Li4EuPr2Si4 (Immm)

The starting structure is that of Li4Pr3Ge4 (Immm), with the Pr on one of its sites replaced by Eu, and Ge replaced by Si.

VASP relaxed the atoms and the lattice in PBE+U, with PBE PAW potentials (Li_sv, Si, Pr_3, Eu), a 520 eV cutoff, Gaussian smearing of 0.1 eV, U = 6 eV on Eu f and 6×6×6 k-points along the computed cell's own vectors. The spins are collinear and spin–orbit coupling is left out, so no moment has an orbital part. An atom's moment is the part within a sphere round it, so the atoms' moments needn't add up to the cell's. In a test, a search of spin orders like the one below ended with antiparallel spins for three in four known antiferromagnets, and with parallel ones for seven in eight ferromagnets.

Computing times, on virtual CPUs of a shared Intel Xeon server
Method | k-points | Work | Runs | Total CPU time
PBE+U (VASP) | 6×6×6 | 1 cell of 11 atoms, relaxed | 8 | 23 h
A total includes any relaxation, mostly from another method's geometry, and further runs for band edges, spin states, other properties or references, whose cells and meshes can differ.

The 4f electrons of Pr are frozen in the core, as in Pr³⁺, so no computed moment includes theirs. By Hund's rules the free ion has 3.2 μB, from spin and orbit together, and a crystal's field can lower that. The PBE+U formation energy is against the pure elements, each relaxed by the same method, and has no fitted corrections. In a test on known compounds, such values lay typically 0.05 eV per atom from measured enthalpies, and over 0.18 in one case of ten. It doesn't show whether the crystal is stable against other compounds.

The crystal is orthorhombic, Immm (No. 71), with a = 4.420 Å, b = 6.926 Å, c = 14.855 Å. These and the sites are of the conventional cell, and the computed one has 11 atoms.

Element | Site | Position | Spin moment in PBE+U, without the 4f electrons of Pr (μB)
Li | 8l | 0, 0.3095, 0.3294 | 0.00
Si | 4h | 0, 0.1698, 1/2 | −0.01
Si | 4i | 0, 0, 0.2151 | 0.00
Pr | 4j | 0, 1/2, 0.1327 | 0.00
Eu | 2a | 0, 0, 0 | 6.69

Property | Method and value
Net spin moment of the 11-atom cell, without the 4f electrons of Pr | PBE+U gives 7.03 μB
Formation energy | PBE+U gives −0.459 eV/atom
Volume | PBE+U gives 20.67 Å³ per atom

In PBE+U the state given has parallel spins, and no gap or one of under 0.1 eV. Its spins started with sizes of 7 μB on Eu. The crystal was first relaxed from a start with parallel spins, and two other patterns of signs were then tried at that geometry. The first state is the one given. The nearest other had antiparallel spins that cancel, and lay within 1 meV per atom of Eu of it, above or below. So small a difference leaves the true order open. The relaxation kept the symmetry of the atoms and their starting spins. Any distortions of under 0.02 Å were then averaged out.